Trigonal LuInC3N6 from first principles

This crystal was modelled from Lu2C3N6 (R32) by replacing 50% of the Lu by In in an ordered pattern.

Our DFT code relaxed the cell in r2SCAN, with our DFT code's soft PAW datasets, plane waves to 500 eV, Gaussian smearing of 0.02 eV. A copy was also relaxed with the hybrid HSE06 (our DFT code), PBEsol (our DFT code) and the machine-learned potential PET-MAD-S 1.6.

Computing times, on virtual CPUs of a shared AMD EPYC server
Method | k-points | One run
r2SCAN (our DFT code) | 5×5×5 | 38 s on 1 CPU
PBEsol (our DFT code) | 5×5×5 | 26 s on 1 CPU
SCAN+rVV10 (VASP) | 5×5×5 | not given
r2SCAN+SOC (our DFT code) | 5×5×5 | 85 s on 1 CPU
TPSSh (VASP) | 3×3×3 | not given
HSE06 (our DFT code) | 3×3×3 | 49 s on 1 CPU
PET-MAD-S 1.6 | n/a | under 1 s on 1 CPU
One run is the wall time to compute the 11-atom cell from scratch, at fixed geometry with those k-points, plus any analysis of its bands, orbitals and charges, which differs between methods. Semilocal runs correct the energies, forces and stresses of TPSSh (VASP) and HSE06 (our DFT code) for a coarse k-mesh, and a single run's time leaves them out.

The formation energy's elemental references include diamond-cubic C. The HSE06 k-mesh is coarse, which can put its gap about 0.05 eV off.

The crystal is trigonal, R3 (No. 146, hexagonal axes), with a = 6.173 Å, c = 14.605 Å. Its sites are C 9b (0.0512, 0.3077, 0.0007); N 9b (0.3385, 0.1488, 0.2585), 9b (0.3189, 0.0444, 0.0766); In 3a (0, 0, 0.1709); Lu 3a (0, 0, 0.8217). Lu has 6 N at 2.30 to 2.32 Å; In has 6 N at 2.22 to 2.30 Å.

At 0 K, r2SCAN finds no imaginary vibration at the zone centre.

Property | r2SCAN | HSE06 | PBEsol | PET-MAD-S 1.6
Band gap (eV) | 2.89 | 3.73 | 2.47 | n/a
Formation energy (eV/atom) | −0.450 | −0.330 | −0.343 | −0.469
Volume per atom (Å³) | 14.61 | 14.79 | 14.62 | 14.41
Mean static permittivity | 8.6 | n/a | 9.2 | n/a
Bulk modulus (GPa) | n/a | 61 | 59 | 46
Harmonic-mean electron mass (m_e) | 0.702 | 0.735 | 0.852 | n/a
Harmonic-mean hole mass (m_e) | 1.47 | 1.53 | 1.60 | n/a
Long-wavelength refractive index | 1.94 | n/a | 2.03 | n/a
Shear modulus (GPa) | n/a | 27 | 25 | 24
Debye temperature from elasticity (K) | n/a | 344 | 333 | 321

In r2SCAN the gap is indirect; the valence edge is mainly N p.